Relaxed structures: MgCdSe2

One point defect at a time was put into MgCdSe2: Se vacancy (site 6 of 6); Cd vacancy (site 1 of 3). The perfect cell has 48 atoms. Its lattice was held, and the atoms relaxed.

MgCdSe2 (P3m1), relaxed in r2SCAN:
{"group": "P3m1", "cell": {"a": 4.282, "c": 20.847}, "sites": [["Cd", "1b", "1/3", "2/3", 0.4941], ["Cd", "1b", "1/3", "2/3", 0.8379], ["Cd", "1c", "2/3", "1/3", 0.6662], ["Mg", "1b", "1/3", "2/3", 0.1675], ["Mg", "1c", "2/3", "1/3", 0.0063], ["Mg", "1c", "2/3", "1/3", 0.3292], ["Se", "1b", "1/3", "2/3", 0.0439], ["Se", "1b", "1/3", "2/3", 0.3665], ["Se", "1b", "1/3", "2/3", 0.7103], ["Se", "1c", "2/3", "1/3", 0.2054], ["Se", "1c", "2/3", "1/3", 0.5386], ["Se", "1c", "2/3", "1/3", 0.8824]]}

MgCdSe2 (P3m1), relaxed in PBEsol:
{"group": "P3m1", "cell": {"a": 4.264, "c": 20.697}, "sites": [["Cd", "1b", "1/3", "2/3", 0.6663], ["Cd", "1c", "2/3", "1/3", 0.4951], ["Cd", "1c", "2/3", "1/3", 0.8371], ["Mg", "1b", "1/3", "2/3", 0.0056], ["Mg", "1b", "1/3", "2/3", 0.3302], ["Mg", "1c", "2/3", "1/3", 0.1677], ["Se", "1b", "1/3", "2/3", 0.2058], ["Se", "1b", "1/3", "2/3", 0.5388], ["Se", "1b", "1/3", "2/3", 0.8809], ["Se", "1c", "2/3", "1/3", 0.0434], ["Se", "1c", "2/3", "1/3", 0.3676], ["Se", "1c", "2/3", "1/3", 0.7097]]}

A neutral Se vacancy (site 6 of 6) in MgCdSe2 (P3m1), 48-atom cell, relaxed in r2SCAN:
{"group": "P3m1", "cell": {"a": 8.564, "c": 20.847}, "sites": [["Cd", "1a", 0, 0, 0.3333], ["Cd", "1c", "2/3", "1/3", 0.1609], ["Cd", "1c", "2/3", "1/3", 0.5056], ["Cd", "3d", 0.1647, 0.3293, 0.5096], ["Cd", "3d", 0.1676, 0.3352, 0.1617], ["Cd", "3d", 0.5, 0.0001, 0.3353], ["Mg", "1a", 0, 0, 0.6904], ["Mg", "1a", 0, 0, 0.9941], ["Mg", "1c", "2/3", "1/3", 0.8312], ["Mg", "3d", 0.0013, 0.5006, 0.9903], ["Mg", "3d", 0.1585, 0.3171, 0.827], ["Mg", "3d", 0.5001, 0.0002, 0.6708], ["Se", "1a", 0, 0, 0.1177], ["Se", "1a", 0, 0, 0.4614], ["Se", "1c", "2/3", "1/3", 0.2894], ["Se", "1c", "2/3", "1/3", 0.6334], ["Se", "1c", "2/3", "1/3", 0.9548], ["Se", "3d", 0, 0.5, 0.7945], ["Se", "3d", 0.0005, 0.5003, 0.1151], ["Se", "3d", 0.0028, 0.5014, 0.4635], ["Se", "3d", 0.1628, 0.3256, 0.638], ["Se", "3d", 0.1644, 0.3288, 0.9516], ["Se", "3d", 0.1672, 0.3345, 0.2895]]}

A neutral Se vacancy (site 6 of 6) in MgCdSe2 (P3m1), 48-atom cell, relaxed in PBEsol:
{"group": "P3m1", "cell": {"a": 8.527, "c": 20.697}, "sites": [["Cd", "1a", 0, 0, 0.3331], ["Cd", "1c", "2/3", "1/3", 0.1614], ["Cd", "1c", "2/3", "1/3", 0.5048], ["Cd", "3d", 0.1645, 0.3291, 0.5089], ["Cd", "3d", 0.1679, 0.3358, 0.1624], ["Cd", "3d", 0.5001, 0.0002, 0.3354], ["Mg", "1a", 0, 0, 0.6905], ["Mg", "1a", 0, 0, 0.9953], ["Mg", "1c", "2/3", "1/3", 0.8308], ["Mg", "3d", 0.0018, 0.5009, 0.9904], ["Mg", "3d", 0.1569, 0.3139, 0.826], ["Mg", "3d", 0.5, 0.0001, 0.67], ["Se", "1a", 0, 0, 0.1197], ["Se", "1a", 0, 0, 0.4612], ["Se", "1c", "2/3", "1/3", 0.29], ["Se", "1c", "2/3", "1/3", 0.6323], ["Se", "1c", "2/3", "1/3", 0.9551], ["Se", "3d", 0.0006, 0.5003, 0.1162], ["Se", "3d", 0.0007, 0.5003, 0.7943], ["Se", "3d", 0.003, 0.5015, 0.4635], ["Se", "3d", 0.1622, 0.3243, 0.6373], ["Se", "3d", 0.164, 0.328, 0.9515], ["Se", "3d", 0.1673, 0.3346, 0.2902]]}

A neutral Cd vacancy (site 1 of 3) in MgCdSe2 (P3m1), 48-atom cell, relaxed in r2SCAN:
{"group": "P3m1", "cell": {"a": 8.564, "c": 20.847}, "sites": [["Cd", "1a", 0, 0, 0.5065], ["Cd", "1b", "1/3", "2/3", 0.3302], ["Cd", "3d", 0.0004, 0.5002, 0.5047], ["Cd", "3d", 0.3156, 0.1578, 0.3316], ["Cd", "3d", 0.5039, 0.0079, 0.161], ["Mg", "1a", 0, 0, 0.8335], ["Mg", "1b", "1/3", "2/3", 0.671], ["Mg", "1b", "1/3", "2/3", 0.9955], ["Mg", "3d", 0.3323, 0.1662, 0.9972], ["Mg", "3d", 0.3341, 0.167, 0.6711], ["Mg", "3d", 0.5, 0.0001, 0.834], ["Se", "1a", 0, 0, 0.276], ["Se", "1a", 0, 0, 0.6338], ["Se", "1a", 0, 0, 0.9569], ["Se", "1b", "1/3", "2/3", 0.1202], ["Se", "1b", "1/3", "2/3", 0.459], ["Se", "1b", "1/3", "2/3", 0.795], ["Se", "3d", 0.0001, 0.5001, 0.6325], ["Se", "3d", 0.3198, 0.1599, 0.1212], ["Se", "3d", 0.3321, 0.1661, 0.4598], ["Se", "3d", 0.3338, 0.1669, 0.7949], ["Se", "3d", 0.5002, 0.0004, 0.9579], ["Se", "3d", 0.5019, 0.0037, 0.2896]]}

A neutral Cd vacancy (site 1 of 3) in MgCdSe2 (P3m1), 48-atom cell, relaxed in PBEsol:
{"group": "P3m1", "cell": {"a": 8.527, "c": 20.697}, "sites": [["Cd", "1a", 0, 0, 0.5055], ["Cd", "1b", "1/3", "2/3", 0.3293], ["Cd", "3d", 0.0003, 0.5002, 0.5031], ["Cd", "3d", 0.3145, 0.1572, 0.3307], ["Cd", "3d", 0.5049, 0.0099, 0.161], ["Mg", "1a", 0, 0, 0.8336], ["Mg", "1b", "1/3", "2/3", 0.6701], ["Mg", "1b", "1/3", "2/3", 0.9968], ["Mg", "3d", 0.3318, 0.1659, 0.9993], ["Mg", "3d", 0.3344, 0.1672, 0.6701], ["Mg", "3d", 0.5001, 0.0002, 0.8345], ["Se", "1a", 0, 0, 0.2739], ["Se", "1a", 0, 0, 0.6326], ["Se", "1a", 0, 0, 0.9578], ["Se", "1b", "1/3", "2/3", 0.1223], ["Se", "1b", "1/3", "2/3", 0.4581], ["Se", "1b", "1/3", "2/3", 0.7949], ["Se", "3d", 0.0002, 0.5001, 0.6308], ["Se", "3d", 0.3145, 0.1573, 0.1242], ["Se", "3d", 0.3317, 0.1658, 0.4589], ["Se", "3d", 0.334, 0.167, 0.7947], ["Se", "3d", 0.5005, 0.0009, 0.9592], ["Se", "3d", 0.502, 0.004, 0.2898]]}
